Relaxed structures: Pt2Ag2AlAs

Biaxial strain was applied to Pt2Ag2AlAs in the (100) plane. Positive strain is tensile. Indices refer to the conventional cell of the ordered crystal (P4mm). The atoms and the rest of the lattice relaxed, so that the only stress is the imposed one.

Pt2Ag2AlAs (P4mm), -1% biaxial strain in the (100) plane, relaxed in PBEsol (VASP):
{"group": "Pmm2", "cell": {"a": 3.943, "b": 4.047, "c": 6.311}, "sites": [["Ag", "1a", 0, 0, 0.6592], ["Ag", "1d", 0.5, 0.5, 0.3499], ["Al", "1d", 0.5, 0.5, 0.749], ["As", "1a", 0, 0, 0.2523], ["Pt", "1b", 0, 0.5, 0.9975], ["Pt", "1c", 0.5, 0, 0.9921]]}

Pt2Ag2AlAs (P4mm), -0.5% biaxial strain in the (100) plane, relaxed in PBEsol (VASP):
{"group": "Pmm2", "cell": {"a": 3.963, "b": 4.015, "c": 6.343}, "sites": [["Ag", "1a", 0, 0, 0.6588], ["Ag", "1d", 0.5, 0.5, 0.3508], ["Al", "1d", 0.5, 0.5, 0.7491], ["As", "1a", 0, 0, 0.2521], ["Pt", "1b", 0, 0.5, 0.9962], ["Pt", "1c", 0.5, 0, 0.993]]}

Pt2Ag2AlAs (P4mm), +0.5% biaxial strain in the (100) plane, relaxed in PBEsol (VASP):
{"group": "Pmm2", "cell": {"a": 3.953, "b": 4.003, "c": 6.407}, "sites": [["Ag", "1a", 0, 0, 0.3425], ["Ag", "1d", 0.5, 0.5, 0.6469], ["Al", "1d", 0.5, 0.5, 0.2503], ["As", "1a", 0, 0, 0.7487], ["Pt", "1b", 0, 0.5, 0.0044], ["Pt", "1c", 0.5, 0, 0.0071]]}

Pt2Ag2AlAs (P4mm), +1% biaxial strain in the (100) plane, relaxed in PBEsol (VASP):
{"group": "Pmm2", "cell": {"a": 3.923, "b": 4.023, "c": 6.439}, "sites": [["Ag", "1a", 0, 0, 0.3435], ["Ag", "1d", 0.5, 0.5, 0.6454], ["Al", "1d", 0.5, 0.5, 0.2499], ["As", "1a", 0, 0, 0.7494], ["Pt", "1b", 0, 0.5, 0.0031], ["Pt", "1c", 0.5, 0, 0.0087]]}

Pt2Ag2AlAs (P4mm), +1% biaxial strain in the (100) plane, other dimensions held, relaxed in PBEsol (VASP):
{"group": "Pmm2", "cell": {"a": 3.983, "b": 4.023, "c": 6.439}, "sites": [["Ag", "1a", 0, 0, 0.3423], ["Ag", "1d", 0.5, 0.5, 0.6464], ["Al", "1d", 0.5, 0.5, 0.2485], ["As", "1a", 0, 0, 0.7509], ["Pt", "1b", 0, 0.5, 0.0048], ["Pt", "1c", 0.5, 0, 0.0071]]}
